Relaxed structures: NiTi

In NiTi, every Ti atom was replaced by Sc or Mn. Each began in the structure of NiTi, and the atoms and the lattice relaxed within its symmetry.

NiTi (Pm-3m), unstable to distortion according to a learned potential, relaxed in rSCAN (VASP):
{"group": "Pm-3m", "cell": {"a": 2.988}, "sites": [["Ni", "1a", 0, 0, 0], ["Ti", "1b", 0.5, 0.5, 0.5]]}

NiSc (Pm-3m), relaxed in rSCAN (VASP):
{"group": "Pm-3m", "cell": {"a": 3.147}, "sites": [["Ni", "1a", 0, 0, 0], ["Sc", "1b", 0.5, 0.5, 0.5]]}

NiMn (Pm-3m), spin-polarized, relaxed in rSCAN (VASP):
{"group": "Pm-3m", "cell": {"a": 2.917}, "sites": [["Mn", "1b", 0.5, 0.5, 0.5], ["Ni", "1a", 0, 0, 0]]}

NiSc (Pm-3m), held on the lattice of NiTi, spin-polarized, relaxed in r2SCAN (VASP):
{"group": "Pm-3m", "cell": {"a": 2.991}, "sites": [["Ni", "1a", 0, 0, 0], ["Sc", "1b", 0.5, 0.5, 0.5]]}

NiSc (Pm-3m), held on the lattice of NiTi, spin-polarized, relaxed in PBEsol (Quantum ESPRESSO):
{"group": "Pm-3m", "cell": {"a": 2.97}, "sites": [["Ni", "1a", 0, 0, 0], ["Sc", "1b", 0.5, 0.5, 0.5]]}

NiSc (Pm-3m), held on the lattice of NiTi, spin-polarized, relaxed in LDA (GPAW):
{"group": "Pm-3m", "cell": {"a": 2.937}, "sites": [["Ni", "1a", 0, 0, 0], ["Sc", "1b", 0.5, 0.5, 0.5]]}

NiSc (Pm-3m), held on the lattice of NiTi, spin-polarized, relaxed in rSCAN (VASP):
{"group": "Pm-3m", "cell": {"a": 2.987}, "sites": [["Ni", "1a", 0, 0, 0], ["Sc", "1b", 0.5, 0.5, 0.5]]}
